Relaxed structures: LuSe

In LuSe, every Se atom was replaced by N, P, S or Te. Each began in the structure of LuSe, and the atoms and the lattice relaxed within its symmetry.

LuSe (Fm-3m), relaxed in PBEsol (VASP):
{"group": "Fm-3m", "cell": {"a": 5.548}, "sites": [["Lu", "4a", 0, 0, 0], ["Se", "4b", 0, 0, 0.5]]}

LuTe (Fm-3m), held on the lattice of LuSe, relaxed in PBEsol (VASP):
{"group": "Fm-3m", "cell": {"a": 5.548}, "sites": [["Lu", "4a", 0, 0, 0], ["Te", "4b", 0, 0, 0.5]]}
